Relaxed structures: Ta3Mn3Sb2

One point defect at a time was put into Ta3Mn3Sb2: Mn vacancy (14-fold site); Mn-on-Sb antisite (site 1 of 2); Ta-on-Sb antisite (site 1 of 2). The perfect cell has 32 atoms. Its lattice was held, and the atoms relaxed.

A neutral Mn vacancy (14-fold site) in Ta3Mn3Sb2 (Pmm2), 32-atom cell, spin-polarized, relaxed in PBE:
{"group": "Imm2", "cell": {"a": 10.151, "b": 10.416, "c": 10.089}, "sites": [["Mn", "2a", 0, 0, 0.115], ["Mn", "2b", 0, 0.5, 0.117], ["Mn", "2b", 0, 0.5, 0.6175], ["Mn", "8e", 0.1256, 0.2597, 0.7665], ["Mn", "8e", 0.1259, 0.2523, 0.2611], ["Sb", "4c", 0.2454, 0, 0.2361], ["Sb", "4c", 0.2496, 0.5, 0.2357], ["Sb", "4d", 0, 0.2421, 0.526], ["Sb", "4d", 0, 0.2483, 0.0192], ["Ta", "2a", 0, 0, 0.3792], ["Ta", "2a", 0, 0, 0.8636], ["Ta", "2b", 0, 0.5, 0.3705], ["Ta", "2b", 0, 0.5, 0.8682], ["Ta", "8e", 0.2484, 0.3755, 0.9876], ["Ta", "8e", 0.249, 0.3753, 0.4888]]}

A neutral Mn-on-Sb antisite (site 1 of 2) in Ta3Mn3Sb2 (Pmm2), 32-atom cell, spin-polarized, relaxed in PBE:
{"group": "Imm2", "cell": {"a": 10.151, "b": 10.416, "c": 10.089}, "sites": [["Mn", "2a", 0, 0, 0.0042], ["Mn", "4c", 0.1198, 0, 0.2459], ["Mn", "4c", 0.122, 0, 0.7665], ["Mn", "4c", 0.1275, 0.5, 0.2647], ["Mn", "4c", 0.128, 0.5, 0.7584], ["Mn", "4d", 0, 0.226, 0.1214], ["Mn", "4d", 0, 0.2486, 0.6212], ["Sb", "2a", 0, 0, 0.5154], ["Sb", "2b", 0, 0.5, 0.0189], ["Sb", "2b", 0, 0.5, 0.5157], ["Sb", "8e", 0.2491, 0.2475, 0.7398], ["Ta", "4d", 0, 0.2396, 0.8741], ["Ta", "4d", 0, 0.2492, 0.3705], ["Ta", "8e", 0.2414, 0.1228, 0.9948], ["Ta", "8e", 0.2497, 0.374, 0.9906]]}

A neutral Ta-on-Sb antisite (site 1 of 2) in Ta3Mn3Sb2 (Pmm2), 32-atom cell, spin-polarized, relaxed in PBE:
{"group": "Imm2", "cell": {"a": 10.151, "b": 10.416, "c": 10.089}, "sites": [["Mn", "4c", 0.1218, 0, 0.2573], ["Mn", "4c", 0.123, 0, 0.768], ["Mn", "4c", 0.1264, 0.5, 0.7596], ["Mn", "4c", 0.1273, 0.5, 0.2626], ["Mn", "4d", 0, 0.2356, 0.1173], ["Mn", "4d", 0, 0.2494, 0.6201], ["Sb", "2a", 0, 0, 0.521], ["Sb", "2b", 0, 0.5, 0.0216], ["Sb", "2b", 0, 0.5, 0.5147], ["Sb", "8e", 0.2497, 0.2525, 0.2381], ["Ta", "2a", 0, 0, 0.0116], ["Ta", "4d", 0, 0.2459, 0.3696], ["Ta", "4d", 0, 0.2485, 0.8715], ["Ta", "8e", 0.2489, 0.3748, 0.9894], ["Ta", "8e", 0.2492, 0.1243, 0.9923]]}
